Relaxed structures: HfTiO4

Films of HfTiO4 were cut with (001) or (010) faces. Each has the bulk's composition, and bare surfaces. Indices refer to the conventional cell of the ordered crystal (P2/c). The in-plane lattice was held at the bulk's, and all atoms relaxed.

HfTiO4 (P2/c), relaxed in PBE:
{"group": "P2/c", "cell": {"a": 4.785, "b": 5.621, "c": 5.082, "beta": 92.45}, "sites": [["Hf", "2e", 0, 0.1923, 0.75], ["O", "4g", 0.2341, 0.1142, 0.0949], ["O", "4g", 0.279, 0.3957, 0.5581], ["Ti", "2f", 0.5, 0.3268, 0.25]]}

The (001) surface of HfTiO4 (P2/c), 10.2 Å film, relaxed in PBE:
24
Lattice="5.6206 0 0 0 4.7853 0 0 0 22.5648" pbc="T T F"
O 2.418 1.231 6.606
O 5.159 1.24 6.665
Hf 1.007 0.147 7.521
Ti 3.798 2.05 7.494
O 4.972 3.652 8.125
O 2.21 3.361 8.383
O 3.523 1.217 9.122
O 0.733 1.005 9.257
Ti 1.926 2.392 9.973
Hf 4.612 4.491 9.965
O 0.671 3.493 10.814
O 3.405 3.226 10.953
O 2.215 1.125 11.612
O 4.949 0.858 11.75
Ti 3.695 1.959 12.591
Hf 1.009 4.645 12.6
O 4.888 3.346 13.308
O 2.097 3.134 13.443
O 3.411 0.99 14.182
O 0.649 0.699 14.44
Hf 4.614 4.204 15.044
Ti 1.823 2.301 15.071
O 0.462 3.111 15.9
O 3.202 3.12 15.959

The (010) surface of HfTiO4 (P2/c), 11.2 Å film, relaxed in PBE:
24
Lattice="5.0822 0 0 -0.2044 4.781 0 0 0 22.9577" pbc="T T F"
O -0.029 1.317 6.604
O 2.365 3.464 6.604
Ti 1.168 2.39 7.496
Hf 3.812 0 7.586
O 2.316 1.148 8.371
O 0.021 3.633 8.371
O 4.894 1.19 9.248
O 2.524 3.591 9.248
Ti 3.709 2.39 10.052
Hf 1.271 0 10.171
O 2.788 1.157 11.053
O 4.63 3.624 11.053
O 0.247 1.157 11.904
O 2.089 3.624 11.904
Hf 3.812 0 12.787
Ti 1.168 2.39 12.906
O 2.353 1.19 13.709
O -0.017 3.591 13.709
O 4.857 1.148 14.587
O 2.562 3.633 14.587
Hf 1.271 0 15.372
Ti 3.709 2.39 15.462
O 2.512 1.317 16.354
O 4.907 3.464 16.354
